WNbSi4 (I41/amd)

WNbSi4 was derived from WMoSi4 (I41/amd; itself made from WSi2 by substitution) by replacing Mo by Nb.

The geometry is from r2SCAN (VASP, 500 eV cutoff) under symmetry constraints. Values from PBEsol (Quantum ESPRESSO) and the machine-learned potential MACE-MPA-0 follow a separate relaxation.

Computing times, on virtual CPUs of a shared server
Method | k-points | One run
r2SCAN (VASP) | 7×7×7 | not given
r2SCAN (GPAW) | 7×7×7 | 7 min on 8 CPUs
PBEsol (Quantum ESPRESSO) | 7×7×7 | not given
MACE-MPA-0 | n/a | under 1 s on 1 CPU
One run is the wall time to compute the 12-atom cell from scratch, at fixed geometry with those k-points, plus any analysis of its bands, orbitals and charges, which differs between methods.

The density of states is a broadened average over interpolated bands, and can be 20% or more from the value at the Fermi level itself.

Property | Method and value
Formation energy (eV/atom) | r2SCAN gives −0.370, PBEsol gives −0.514, MACE-MPA-0 gives −0.418
Volume per atom (Å³) | r2SCAN gives 13.98, PBEsol gives 13.86, MACE-MPA-0 gives 13.89
Bulk modulus (GPa) | MACE-MPA-0 gives 249
Density of states within 0.4 eV of E_F (states/eV per atom) | r2SCAN gives 0.25, PBEsol gives 0.27

It has no band gap in r2SCAN, and the states at the Fermi level are mainly Nb d and W d.

At 0 K, MACE-MPA-0 finds no imaginary vibration in a supercell of 48 atoms.

The crystal is tetragonal (I41/amd). Its primitive cell in POSCAR format:
WNbSi4
1.0
-4.5858 0 0
0 4.5858 0
2.2929 -2.2929 -7.9758
Si Nb W
8 2 2
Direct
0.8331 0.8331 0.6662
0.6667 0.6667 0.3334
0.5831 0.0831 0.1662
0.4167 0.9167 0.8334
0.3333 0.3333 0.6666
0.1669 0.1669 0.3338
0.0833 0.5833 0.1666
0.9169 0.4169 0.8338
0.5 0.5 0
0.25 0.75 0.5
0 0 0
0.75 0.25 0.5